Relaxed structures: Au2In2Sb

In Au2In2Sb, every Au atom was replaced by Ni, Cu or Ag. Each began in the structure of Au2In2Sb, and the atoms and the lattice relaxed within its symmetry.

Au2In2Sb (P-3m1), relaxed in BEEF-vdW (VASP):
{"group": "P-3m1", "cell": {"a": 4.607, "c": 7.086}, "sites": [["Au", "2d", "1/3", "2/3", 0.2036], ["In", "2d", "1/3", "2/3", 0.6475], ["Sb", "1a", 0, 0, 0]]}

Au2In2Sb (P-3m1), relaxed in r2SCAN+rVV10 (our DFT code):
{"group": "P-3m1", "cell": {"a": 4.42, "c": 6.987}, "sites": [["Au", "2d", "1/3", "2/3", 0.2126], ["In", "2d", "1/3", "2/3", 0.6376], ["Sb", "1a", 0, 0, 0]]}

Ni2In2Sb (P-3m1), relaxed in PBEsol (our DFT code):
{"group": "P-3m1", "cell": {"a": 4.365, "c": 5.382}, "sites": [["In", "2d", "1/3", "2/3", 0.6406], ["Ni", "2d", "1/3", "2/3", 0.1446], ["Sb", "1a", 0, 0, 0]]}

Ni2In2Sb (P-3m1), relaxed in r2SCAN+rVV10 (our DFT code):
{"group": "P-3m1", "cell": {"a": 4.36, "c": 5.403}, "sites": [["In", "2d", "1/3", "2/3", 0.6416], ["Ni", "2d", "1/3", "2/3", 0.1478], ["Sb", "1a", 0, 0, 0]]}

Ni2In2Sb (P-3m1), relaxed in HSE06 (our DFT code):
{"group": "P-3m1", "cell": {"a": 4.348, "c": 5.474}, "sites": [["In", "2d", "1/3", "2/3", 0.6441], ["Ni", "2d", "1/3", "2/3", 0.1505], ["Sb", "1a", 0, 0, 0]]}

Cu2In2Sb (P-3m1), relaxed in PBEsol (our DFT code):
{"group": "P-3m1", "cell": {"a": 4.248, "c": 6.478}, "sites": [["Cu", "2d", "1/3", "2/3", 0.192], ["In", "2d", "1/3", "2/3", 0.6404], ["Sb", "1a", 0, 0, 0]]}

Cu2In2Sb (P-3m1), relaxed in r2SCAN+rVV10 (our DFT code):
{"group": "P-3m1", "cell": {"a": 4.26, "c": 6.489}, "sites": [["Cu", "2d", "1/3", "2/3", 0.1955], ["In", "2d", "1/3", "2/3", 0.6399], ["Sb", "1a", 0, 0, 0]]}

Cu2In2Sb (P-3m1), relaxed in HSE06 (our DFT code):
{"group": "P-3m1", "cell": {"a": 4.336, "c": 6.495}, "sites": [["Cu", "2d", "1/3", "2/3", 0.185], ["In", "2d", "1/3", "2/3", 0.6426], ["Sb", "1a", 0, 0, 0]]}

Ag2In2Sb (P-3m1), unstable to distortion according to a learned potential, relaxed in PBEsol (our DFT code):
{"group": "P-3m1", "cell": {"a": 4.533, "c": 6.613}, "sites": [["Ag", "2d", "1/3", "2/3", 0.1945], ["In", "2d", "1/3", "2/3", 0.6411], ["Sb", "1a", 0, 0, 0]]}

Ag2In2Sb (P-3m1), unstable to distortion according to a learned potential, relaxed in BEEF-vdW (VASP) (doubtful: it relaxed to a cell whose proportions differ from the given one's by over 8%):
{"group": "P-3m1", "cell": {"a": 4.811, "c": 6.592}, "sites": [["Ag", "2d", "1/3", "2/3", 0.1798], ["In", "2d", "1/3", "2/3", 0.6513], ["Sb", "1a", 0, 0, 0]]}

Ag2In2Sb (P-3m1), unstable to distortion according to a learned potential, relaxed in r2SCAN+rVV10 (our DFT code):
{"group": "P-3m1", "cell": {"a": 4.529, "c": 6.713}, "sites": [["Ag", "2d", "1/3", "2/3", 0.1968], ["In", "2d", "1/3", "2/3", 0.6377], ["Sb", "1a", 0, 0, 0]]}

Ag2In2Sb (P-3m1), unstable to distortion according to a learned potential, relaxed in HSE06 (our DFT code):
{"group": "P-3m1", "cell": {"a": 4.601, "c": 6.717}, "sites": [["Ag", "2d", "1/3", "2/3", 0.1893], ["In", "2d", "1/3", "2/3", 0.6414], ["Sb", "1a", 0, 0, 0]]}

Ni2In2Sb (P-3m1), held on the lattice of Au2In2Sb, relaxed in r2SCAN (our DFT code):
{"group": "P-3m1", "cell": {"a": 4.475, "c": 6.955}, "sites": [["In", "2d", "1/3", "2/3", 0.6239], ["Ni", "2d", "1/3", "2/3", 0.9847], ["Sb", "1a", 0, 0, 0]]}

Ni2In2Sb (P-3m1), held on the lattice of Au2In2Sb, relaxed in PBEsol (our DFT code):
{"group": "P-3m1", "cell": {"a": 4.468, "c": 6.8}, "sites": [["In", "2d", "1/3", "2/3", 0.6309], ["Ni", "2d", "1/3", "2/3", 0.0045], ["Sb", "1a", 0, 0, 0]]}

Ni2In2Sb (P-3m1), held on the lattice of Au2In2Sb, relaxed in r2SCAN+rVV10 (our DFT code):
{"group": "P-3m1", "cell": {"a": 4.421, "c": 6.984}, "sites": [["In", "2d", "1/3", "2/3", 0.6236], ["Ni", "2d", "1/3", "2/3", 0.9825], ["Sb", "1a", 0, 0, 0]]}

Ni2In2Sb (P-3m1), held on the lattice of Au2In2Sb, relaxed in HSE06 (our DFT code):
{"group": "P-3m1", "cell": {"a": 4.476, "c": 6.962}, "sites": [["In", "2d", "1/3", "2/3", 0.6397], ["Ni", "2d", "1/3", "2/3", 0.0021], ["Sb", "1a", 0, 0, 0]]}
